Computed properties of LaAu3Co2 (P6/mmm)

LaAu3Co2 was built from LaIr3Co2 (P6/mmm) by replacing Ir by Au.

r2SCAN: meta-GGA DFT (our DFT code), gave the structure
HSE06: hybrid DFT (our DFT code), relaxed for itself
PBEsol: plane-wave DFT (our DFT code), relaxed for itself
PET-OMat-S: machine-learned potential, relaxed for itself

Computing times, on virtual CPUs of a shared AMD EPYC server
Method | k-points | One run
r2SCAN (our DFT code) | 8×8×9 | 78 s on 1 CPU
r2SCAN (VASP) | 8×8×9 | not given
PBEsol (our DFT code) | 8×8×9 | 46 s on 1 CPU
r2SCAN+SOC (VASP) | 8×8×9 | not given
r2SCAN (our DFT code, second run) | 8×8×9 | 55 s on 1 CPU
TM (VASP) | 8×8×9 | not given
HSE12 (our DFT code) | 7×7×7 | 54 s on 12 CPUs
HSE06 (our DFT code) | 7×7×7 | 41 s on 12 CPUs
PET-OMat-S | n/a | under 1 s on 1 CPU
PBEsol+DMFT (w2dynamics) | 12×10×10 | not given
One run is the wall time to compute the 6-atom cell from scratch, at fixed geometry with those k-points, plus any analysis of its bands, orbitals and charges, which differs between methods. DMFT's k-points and times are for primitive cells, which can have fewer atoms, and one run covers its bands and all the iterations of its loop.

A machine-learned potential finds that this structure, once disturbed, distorts and gains at least 46 meV per atom. r2SCAN tends to overstate a metal's moments. HSE06 tends to make a metal's bands too wide and its moments too large, so a GGA is often nearer to measurement. The density of states is a broadened average over interpolated bands, and can be 20% or more from the value at the Fermi level itself. The spins were started parallel, and another order may lie lower.

The crystal is hexagonal (P6/mmm). Its primitive cell in POSCAR format:
LaAu3Co2
1.0
5.4586 0 0
-2.7293 4.7273 0
0 0 4.3129
Co La Au
2 1 3
Direct
0.3333 0.6667 0
0.6667 0.3333 0
0 0 0
0.5 0 0.5
0.5 0.5 0.5
0 0.5 0.5

Property | r2SCAN | HSE06 | PBEsol | PET-OMat-S
Formation energy (eV/atom) | −0.131 | −0.289 | −0.140 | −0.177
Spin moment per atom (μB) | 0.47 | 0.56 | 0.32 | n/a
Volume per atom (Å³) | 18.55 | 19.43 | 17.71 | 18.59
Bulk modulus (GPa) | n/a | n/a | n/a | 114
Density of states at E_F (states/eV per atom) | 1.10 | 0.50 | 1.29 | n/a
Highest phonon at Γ (cm⁻¹) | n/a | n/a | 250 | 227

It has no band gap in r2SCAN, and the states at the Fermi level are mainly Co d. It has none in HSE12 or HSE06 either. Dynamical mean-field theory (PBEsol+DMFT in w2dynamics; U = 7.3 eV and J = 0.88 eV on Co d; no 4f states) describes the paramagnet at 600 K. Such results depend on U and J. The paramagnet is a metal whose quasiparticles are damped, so its mass enhancement is rough. It has a mass enhancement of 4.9 and unscreened d moments of up to 1.3 μB.

At 0 K, PBEsol finds no imaginary vibration at the zone centre, though PET-OMat-S finds it unstable, with imaginary vibration in a supercell of 48 atoms (down to 89i cm⁻¹).